Ba3PbS2O10 (Cm)

Ba3PbS2O10 was derived from Pb2SO5 (C2/m) by replacing 75% of the Pb by Ba in an ordered pattern.

How was it computed?
The geometry is from PBE (Quantum ESPRESSO, 40 Ry cutoff) under symmetry constraints. Single-point runs followed with the hybrid PBE0@PBE (GPAW).

Computing times, on virtual CPUs of a shared server
Method | k-points | One run
PBE (Quantum ESPRESSO) | 5×5×4 | 4.6 min on 8 CPUs
PBE0@PBE (GPAW) | 3×3×2 | not given
One run is the wall time to compute the 16-atom cell from scratch, at fixed geometry with those k-points, plus any analysis of its bands, orbitals and charges, which differs between methods.

The PBE0@PBE k-mesh misses a band edge, which was reached by a step of 0.14 eV along the PBE bands. Spin-orbit coupling is left out of the properties listed below, though the crystal holds Pb. The formation energy's elemental references include the S8 molecule.

Where are the atoms?
data_Ba3PbS2O10
_symmetry_space_group_name_H-M 'Cm'
_symmetry_Int_Tables_number 8
_cell_length_a 14.473
_cell_length_b 6.001
_cell_length_c 7.387
_cell_angle_alpha 90
_cell_angle_beta 114.39
_cell_angle_gamma 90
loop_
_atom_site_label
_atom_site_fract_x
_atom_site_fract_y
_atom_site_fract_z
O1 0.0013 0.2563 0.9947
O2 0.7149 0 0.3408
O3 0.2868 0 0.6881
O4 0.1616 0.2039 0.7674
O5 0.3344 0.2956 0.245
O6 0.8958 0 0.5615
O7 0.1079 0 0.451
S1 0.8204 0 0.3492
S2 0.1784 0 0.664
Pb1 0.5163 0 0.2195
Ba1 0.4833 0 0.6988
Ba2 0.1569 0 0.1251
Ba3 0.8445 0 0.8876

What does the calculation predict?
Property | Method and value
Band gap (eV) | PBE gives 3.46, PBE0@PBE gives 5.49
Formation energy (eV/atom) | PBE gives −2.119
Volume per atom (Å³) | PBE gives 18.26

In PBE the gap is indirect; the valence edge is mainly O p.

What is known of its stability?
At 0 K, the machine-learned potential SevenNet-l3i5 finds no imaginary vibration at the zone centre. Its PBE energy of mixing from Pb2SO5 and Ba2SO5 in the C2/m structure is −51 meV/atom.